Relaxed structures: HfTiZr2O8

Biaxial strain was applied to HfTiZr2O8 in the (110) plane. Positive strain is tensile. Indices refer to the conventional cell of the ordered crystal (I-42m). The atoms and the rest of the lattice relaxed, so that the only stress is the imposed one.

HfTiZr2O8 (I-42m), -1.5% biaxial strain in the (110) plane, relaxed in PBE (VASP):
{"group": "Fmm2", "cell": {"a": 7.052, "b": 7.297, "c": 10.353}, "sites": [["Hf", "4a", 0, 0, 0.2512], ["O", "8c", 0, 0.1985, 0.4071], ["O", "8c", 0, 0.2304, 0.6584], ["O", "8d", 0.2139, 0, 0.095], ["O", "8d", 0.2166, 0, 0.8415], ["Ti", "4a", 0, 0, 0.7412], ["Zr", "8b", 0.25, 0.25, 0.0018]]}

HfTiZr2O8 (I-42m), -0.75% biaxial strain in the (110) plane, relaxed in PBE (VASP):
{"group": "Fmm2", "cell": {"a": 7.105, "b": 7.23, "c": 10.432}, "sites": [["Hf", "4a", 0, 0, 0.2507], ["O", "8c", 0, 0.2017, 0.4073], ["O", "8c", 0, 0.2273, 0.659], ["O", "8d", 0.2095, 0, 0.0938], ["O", "8d", 0.2202, 0, 0.8407], ["Ti", "4a", 0, 0, 0.7454], ["Zr", "8b", 0.25, 0.25, 0.001]]}

HfTiZr2O8 (I-42m), +0.75% biaxial strain in the (110) plane, relaxed in PBE (VASP):
{"group": "Fmm2", "cell": {"a": 7.089, "b": 7.213, "c": 10.59}, "sites": [["Hf", "4a", 0, 0, 0.7508], ["O", "8c", 0, 0.2018, 0.9088], ["O", "8c", 0, 0.228, 0.1606], ["O", "8d", 0.2092, 0, 0.5925], ["O", "8d", 0.2212, 0, 0.3389], ["Ti", "4a", 0, 0, 0.2454], ["Zr", "8b", 0.25, 0.25, 0.0012]]}

HfTiZr2O8 (I-42m), +1.5% biaxial strain in the (110) plane, relaxed in PBE (VASP):
{"group": "Fmm2", "cell": {"a": 7.022, "b": 7.267, "c": 10.669}, "sites": [["Hf", "4a", 0, 0, 0.7517], ["O", "8c", 0, 0.199, 0.9101], ["O", "8c", 0, 0.2315, 0.1612], ["O", "8d", 0.2131, 0, 0.5923], ["O", "8d", 0.2187, 0, 0.3374], ["Ti", "4a", 0, 0, 0.2413], ["Zr", "8b", 0.25, 0.25, 0.0026]]}

HfTiZr2O8 (I-42m), +1.5% biaxial strain in the (110) plane, other dimensions held, relaxed in PBE (VASP):
{"group": "Fmm2", "cell": {"a": 7.159, "b": 7.267, "c": 10.669}, "sites": [["Hf", "4a", 0, 0, 0.7507], ["O", "8c", 0, 0.2011, 0.9105], ["O", "8c", 0, 0.2274, 0.1623], ["O", "8d", 0.2069, 0, 0.5906], ["O", "8d", 0.222, 0, 0.337], ["Ti", "4a", 0, 0, 0.2463], ["Zr", "8b", 0.25, 0.25, 0.0012]]}
